Mg2YNbO6 (Cc)

This crystal was modelled from Mg2InVO6 (Cc; itself made from MgSiO3 by substitution) by replacing In by Y, then replacing V by Nb.

How was it computed?
VASP relaxed the cell in PBE, with PBE PAW potentials (O, Mg, Y_sv, Nb_sv), a 520 eV cutoff, Gaussian smearing of 0.02 eV. That geometry also served for the hybrid PBE0 (VASP) and r2SCAN+rVV10 (VASP). A copy was also relaxed with the machine-learned potential MACE-MPA-0.

Computing times, on virtual CPUs of a shared server
Method | k-points | One run
PBE (VASP) | 3×3×4 | 5.5 min on 1 CPU
r2SCAN+rVV10 (VASP) | 3×3×4 | 6.7 min on 4 CPUs
PBE0 (VASP) | 2×2×2 | 3.5 min on 12 CPUs
MACE-MPA-0 | n/a | under 1 s on 1 CPU
One run is the wall time to compute the 20-atom cell from scratch, at fixed geometry with those k-points, plus any analysis of its bands, orbitals and charges, which differs between methods.

Where are the atoms?
Monoclinic, Cc (No. 9), with a = 11.545 Å, b = 8.098 Å, c = 6.137 Å, β = 111.6°
O 4a (0.3680, 0.055, 0.054), 4a (0.3145, 0.624, 0.190), 4a (0.1670, 0.208, 0.282), 4a (0.1556, 0.569, 0.445), 4a (0.0647, 0.117, 0.618), 4a (0.4139, 0.346, 0.393)
Mg 4a (0.0017, 0.695, 0.251), 4a (0.0021, 0.077, 0.257)
Nb 4a (0.2470, 0.413, 0.312)
Y 4a (0.2654, 0.109, 0.696)

Y has 5 O at 2.12 to 2.50 Å; Nb has 6 O at 1.87 to 2.18 Å.

What does the calculation predict?
Property | Method and value
Band gap (eV) | PBE gives 3.48, PBE0 gives 5.68, r2SCAN+rVV10 gives 3.84
Formation energy (eV/atom) | PBE gives −2.885
Volume per atom (Å³) | PBE gives 13.34, MACE-MPA-0 gives 13.57
Bulk modulus (GPa) | MACE-MPA-0 gives 98
Harmonic-mean hole mass (m_e) | r2SCAN+rVV10 gives 4.00

In PBE the gap is indirect; the valence edge is mainly O p; the conduction edge is mainly Nb d.

What is known of its stability?
At 0 K, MACE-MPA-0 finds no imaginary vibration in a supercell of 40 atoms.